Relaxed structures: NaMnO2

In NaMnO2, every Na atom was replaced by Li or Cu. Each began in the structure of NaMnO2, and the atoms and the lattice relaxed within its symmetry.

LiMnO2 (P-1), spin-polarized, relaxed in PBE (VASP):
{"group": "P-1", "cell": {"a": 2.799, "b": 3.104, "c": 5.07, "alpha": 80.49, "beta": 74.24, "gamma": 63.43}, "sites": [["Li", "1h", 0.5, 0.5, 0.5], ["Mn", "1a", 0, 0, 0], ["O", "2i", 0.2737, 0.2191, 0.2331]]}

CuMnO2 (P-1), held on the lattice of NaMnO2, spin-polarized, relaxed in PBE (VASP) (doubtful: the cells may differ in a second way, such as a distortion that only some of them made, so their differences needn't come from the stated change):
{"group": "P-1", "cell": {"a": 3.259, "b": 5.19, "c": 5.585, "alpha": 99.5, "beta": 100.98, "gamma": 98.25}, "sites": [["Cu", "2i", 0.2492, 0.7498, 0.5002], ["Mn", "1a", 0, 0, 0], ["Mn", "1e", 0.5, 0.5, 0], ["O", "2i", 0.0552, 0.4504, 0.2145], ["O", "2i", 0.4443, 0.0496, 0.7856]]}
